Relaxed structures: ScAlN2

Biaxial strain was applied to ScAlN2 in the (0001) plane. Positive strain is tensile. Indices refer to the conventional cell of the ordered crystal (R3m). On the cubic axes of the simpler crystal in which Al and Sc aren't told apart, (0001) is of the type {111}. The atoms and the rest of the lattice relaxed, so that the only stress is the imposed one.

ScAlN2 (R3m), relaxed in BEEF-vdW (VASP):
{"group": "R3m", "cell": {"a": 3.281, "c": 16.348}, "sites": [["Al", "3a", 0, 0, 0.4988], ["N", "3a", 0, 0, 0.3822], ["N", "3a", 0, 0, 0.8687], ["Sc", "3a", 0, 0, 0.0003]]}

ScAlN2 (R3m), relaxed in LDA (GPAW):
{"group": "R3m", "cell": {"a": 3.219, "c": 16.039}, "sites": [["Al", "3a", 0, 0, 0.5009], ["N", "3a", 0, 0, 0.1308], ["N", "3a", 0, 0, 0.6184], ["Sc", "3a", 0, 0, 0.9999]]}

ScAlN2 (R3m), +1% biaxial strain in the (0001) plane, relaxed in r2SCAN (VASP):
{"group": "R3m", "cell": {"a": 3.291, "c": 16.164}, "sites": [["Al", "3a", 0, 0, 0.5012], ["N", "3a", 0, 0, 0.1317], ["N", "3a", 0, 0, 0.6179], ["Sc", "3a", 0, 0, 0.9992]]}

ScAlN2 (R3m), +1% biaxial strain in the (0001) plane, relaxed in PBEsol (VASP):
{"group": "R3m", "cell": {"a": 3.283, "c": 16.105}, "sites": [["Al", "3a", 0, 0, 0.5009], ["N", "3a", 0, 0, 0.1312], ["N", "3a", 0, 0, 0.6186], ["Sc", "3a", 0, 0, 0.9993]]}

ScAlN2 (R3m), +1% biaxial strain in the (0001) plane, relaxed in BEEF-vdW (VASP):
{"group": "R3m", "cell": {"a": 3.314, "c": 16.257}, "sites": [["Al", "3a", 0, 0, 0.5011], ["N", "3a", 0, 0, 0.1314], ["N", "3a", 0, 0, 0.6183], ["Sc", "3a", 0, 0, 0.9992]]}

ScAlN2 (R3m), +1% biaxial strain in the (0001) plane, relaxed in LDA (GPAW):
{"group": "R3m", "cell": {"a": 3.252, "c": 15.94}, "sites": [["Al", "3a", 0, 0, 0.5008], ["N", "3a", 0, 0, 0.131], ["N", "3a", 0, 0, 0.619], ["Sc", "3a", 0, 0, 0.9993]]}

ScAlN2 (R3m), +2% biaxial strain in the (0001) plane, relaxed in r2SCAN (VASP):
{"group": "R3m", "cell": {"a": 3.324, "c": 16.071}, "sites": [["Al", "3a", 0, 0, 0.501], ["N", "3a", 0, 0, 0.1318], ["N", "3a", 0, 0, 0.6185], ["Sc", "3a", 0, 0, 0.9987]]}

ScAlN2 (R3m), +2% biaxial strain in the (0001) plane, relaxed in PBEsol (VASP):
{"group": "R3m", "cell": {"a": 3.315, "c": 16.007}, "sites": [["Al", "3a", 0, 0, 0.5008], ["N", "3a", 0, 0, 0.1313], ["N", "3a", 0, 0, 0.6191], ["Sc", "3a", 0, 0, 0.9987]]}

ScAlN2 (R3m), +2% biaxial strain in the (0001) plane, relaxed in BEEF-vdW (VASP):
{"group": "R3m", "cell": {"a": 3.346, "c": 16.166}, "sites": [["Al", "3a", 0, 0, 0.501], ["N", "3a", 0, 0, 0.1315], ["N", "3a", 0, 0, 0.6188], ["Sc", "3a", 0, 0, 0.9987]]}

ScAlN2 (R3m), +2% biaxial strain in the (0001) plane, relaxed in LDA (GPAW):
{"group": "R3m", "cell": {"a": 3.284, "c": 15.84}, "sites": [["Al", "3a", 0, 0, 0.5006], ["N", "3a", 0, 0, 0.1311], ["N", "3a", 0, 0, 0.6195], ["Sc", "3a", 0, 0, 0.9987]]}

ScAlN2 (R3m), +3% biaxial strain in the (0001) plane, relaxed in r2SCAN (VASP):
{"group": "R3m", "cell": {"a": 3.356, "c": 15.979}, "sites": [["Al", "3a", 0, 0, 0.499], ["N", "3a", 0, 0, 0.381], ["N", "3a", 0, 0, 0.8681], ["Sc", "3a", 0, 0, 0.0018]]}

ScAlN2 (R3m), +3% biaxial strain in the (0001) plane, relaxed in PBEsol (VASP):
{"group": "R3m", "cell": {"a": 3.348, "c": 15.907}, "sites": [["Al", "3a", 0, 0, 0.5007], ["N", "3a", 0, 0, 0.1314], ["N", "3a", 0, 0, 0.6197], ["Sc", "3a", 0, 0, 0.9982]]}

ScAlN2 (R3m), +3% biaxial strain in the (0001) plane, relaxed in BEEF-vdW (VASP):
{"group": "R3m", "cell": {"a": 3.379, "c": 16.075}, "sites": [["Al", "3a", 0, 0, 0.501], ["N", "3a", 0, 0, 0.1315], ["N", "3a", 0, 0, 0.6194], ["Sc", "3a", 0, 0, 0.9982]]}

ScAlN2 (R3m), +3% biaxial strain in the (0001) plane, relaxed in LDA (GPAW):
{"group": "R3m", "cell": {"a": 3.316, "c": 15.738}, "sites": [["Al", "3a", 0, 0, 0.4995], ["N", "3a", 0, 0, 0.3798], ["N", "3a", 0, 0, 0.8688], ["Sc", "3a", 0, 0, 0.0019]]}

ScAlN2 (R3m), +3% biaxial strain in the (0001) plane, other dimensions held, relaxed in r2SCAN (VASP):
{"group": "R3m", "cell": {"a": 3.356, "c": 16.255}, "sites": [["Al", "3a", 0, 0, 0.4987], ["N", "3a", 0, 0, 0.3815], ["N", "3a", 0, 0, 0.8684], ["Sc", "3a", 0, 0, 0.0014]]}

ScAlN2 (R3m), +3% biaxial strain in the (0001) plane, other dimensions held, relaxed in PBEsol (VASP):
{"group": "R3m", "cell": {"a": 3.348, "c": 16.202}, "sites": [["Al", "3a", 0, 0, 0.5011], ["N", "3a", 0, 0, 0.1311], ["N", "3a", 0, 0, 0.6192], ["Sc", "3a", 0, 0, 0.9986]]}

ScAlN2 (R3m), +3% biaxial strain in the (0001) plane, other dimensions held, relaxed in BEEF-vdW (VASP):
{"group": "R3m", "cell": {"a": 3.379, "c": 16.348}, "sites": [["Al", "3a", 0, 0, 0.5013], ["N", "3a", 0, 0, 0.1313], ["N", "3a", 0, 0, 0.6189], ["Sc", "3a", 0, 0, 0.9985]]}

ScAlN2 (R3m), +3% biaxial strain in the (0001) plane, other dimensions held, relaxed in LDA (GPAW):
{"group": "R3m", "cell": {"a": 3.316, "c": 16.039}, "sites": [["Al", "3a", 0, 0, 0.4991], ["N", "3a", 0, 0, 0.3805], ["N", "3a", 0, 0, 0.8691], ["Sc", "3a", 0, 0, 0.0013]]}
